Relaxed structures: As

The crystal structure of As at 2 GPa was changed from Cmce to R-3m, C2/m or Imma. The composition was held, and the atoms and the lattice relaxed at 2 GPa within each structure's symmetry.

As (Cmce), at 2 GPa, relaxed in optB88-vdW (SIESTA):
{"group": "Cmce", "cell": {"a": 3.777, "b": 11.07, "c": 4.507}, "sites": [["As", "8f", 0, 0.1118, 0.5605]]}

As (R-3m), at 2 GPa, started as R-3m, relaxed in PBE+D3(BJ) (GPAW):
{"group": "R-3m", "cell": {"a": 3.765, "c": 9.862}, "sites": [["As", "6c", 0, 0, 0.2321]]}

As (R-3m), at 2 GPa, started as R-3m, relaxed in optB88-vdW (SIESTA):
{"group": "R-3m", "cell": {"a": 3.843, "c": 10.708}, "sites": [["As", "6c", 0, 0, 0.2276]]}

As (Imma), at 2 GPa, relaxed in PBE+D3(BJ) (GPAW):
{"group": "Imma", "cell": {"a": 3.725, "b": 5.397, "c": 3.985}, "sites": [["As", "4e", 0, 0.25, 0.9583]]}

As (Imma), at 2 GPa, relaxed in optB88-vdW (SIESTA):
{"group": "Imma", "cell": {"a": 3.768, "b": 5.573, "c": 4.313}, "sites": [["As", "4e", 0, 0.25, 0.9458]]}
